Zr5C3Si2 (R-3m)

The starting structure is that of Ti5Al2C3 (R-3m), with Al replaced by Si and Ti replaced by Zr.

We optimised the atoms and lattice with plane-wave LDA, keeping the symmetry. For comparison we relaxed it with the machine-learned potential PET-OMat-S and r2SCAN.

Computing times, on virtual CPUs of a shared Intel Xeon (Granite Rapids) server
Method | k-points | One run
LDA | 11×11×2 | 65 s on 1 CPU
r2SCAN | 11×11×2 | 3.2 min on 1 CPU
PET-OMat-S | n/a | under 1 s on 1 CPU
One run is the wall time to compute the 10-atom cell from scratch, at fixed geometry with those k-points, plus any analysis of its bands, orbitals and charges, which differs between methods.

The density of states is a broadened average over interpolated bands, and can be 20% or more from the value at the Fermi level itself. The formation energy's elemental references include diamond-cubic C. The k-mesh alone can make changes of about 3% in the density of states, so its trend here is hardly resolved. A review of the runs doubts the density of states, as the average over energy may be far from the value at the Fermi level itself, and can even change the other way.

The crystal is trigonal (R-3m). Its primitive cell in fractional coordinates:
a, b, c = 3.28, 3.28, 16.163 Å; α, β, γ = 95.82°, 95.82°, 60°
C 0.862 0.862 0.586
C 0.138 0.138 0.414
C 0 0 0
Si 0.597 0.597 0.791
Si 0.403 0.403 0.209
Zr 0.5 0.5 0.5
Zr 0.7796 0.7796 0.3388
Zr 0.6929 0.6929 0.0788
Zr 0.3071 0.3071 0.9212
Zr 0.2204 0.2204 0.6612

Property | LDA | PET-OMat-S | r2SCAN
Formation energy (eV/atom) | −0.885 | −0.842 | −0.926
Volume per atom (Å³) | 14.95 | 15.65 | 15.62
Bulk modulus (GPa) | 178 | 154 | n/a
Density of states at E_F (states/eV per atom) | 0.28 | n/a | 0.31
Shear modulus (GPa) | 120 | 95 | n/a
Highest phonon at Γ (cm⁻¹) | 620 | 590 | n/a

It has no band gap in LDA, and the states at the Fermi level are mainly Zr d.

At 0 K, LDA finds no imaginary vibration at the zone centre, though PET-OMat-S finds it unstable, with imaginary vibration in a supercell of 40 atoms (down to 27i cm⁻¹).